Relaxed structures: SiGe3O8

In SiGe3O8, every Ge atom was replaced by C, Ti or Sn. Each began in the structure of SiGe3O8, and the atoms and the lattice relaxed within its symmetry.

Ti3SiO8 (C2), relaxed in PBEsol:
{"group": "C2", "cell": {"a": 8.075, "b": 8.088, "c": 8.101, "beta": 90.05}, "sites": [["O", "4c", 0.1073, 0.1329, 0.6493], ["O", "4c", 0.1175, 0.6237, 0.1139], ["O", "4c", 0.118, 0.8588, 0.8865], ["O", "4c", 0.1433, 0.3851, 0.3863], ["Si", "2a", 0, 0.7414, 0], ["Ti", "2b", 0, 0.2585, 0.5], ["Ti", "4c", 0.2417, 0.9995, 0.765]]}

Sn3SiO8 (C2), held on the lattice of SiGe3O8, relaxed in PBEsol:
{"group": "C2", "cell": {"a": 7.066, "b": 7.058, "c": 7.091, "beta": 90.05}, "sites": [["O", "4c", 0.0027, 0.2321, 0.8073], ["O", "4c", 0.0121, 0.7772, 0.7429], ["O", "4c", 0.193, 0.4871, 0.9921], ["O", "4c", 0.2337, 0.4976, 0.5207], ["Si", "2a", 0, 0.3605, 0], ["Sn", "2b", 0, 0.6462, 0.5], ["Sn", "4c", 0.1466, 0.0027, 0.2308]]}
